Relaxed structures: In2Al5BN8

In In2Al5BN8, every In atom was replaced by Sc or Ga. Each began in the structure of In2Al5BN8, and the atoms and the lattice relaxed within its symmetry.

Ga2Al5BN8 (P3m1), held on the lattice of In2Al5BN8, relaxed in PBE (VASP):
{"group": "P3m1", "cell": {"a": 3.178, "c": 20.75}, "sites": [["Al", "1a", 0, 0, 0.3662], ["Al", "1a", 0, 0, 0.6265], ["Al", "1a", 0, 0, 0.8796], ["Al", "1c", "2/3", "1/3", 0.2395], ["Al", "1c", "2/3", "1/3", 0.7532], ["B", "1a", 0, 0, 0.1357], ["Ga", "1c", "2/3", "1/3", 0.01], ["Ga", "1c", "2/3", "1/3", 0.4967], ["N", "1a", 0, 0, 0.2099], ["N", "1a", 0, 0, 0.4607], ["N", "1a", 0, 0, 0.7213], ["N", "1a", 0, 0, 0.9741], ["N", "1c", "2/3", "1/3", 0.1092], ["N", "1c", "2/3", "1/3", 0.3343], ["N", "1c", "2/3", "1/3", 0.5954], ["N", "1c", "2/3", "1/3", 0.8478]]}
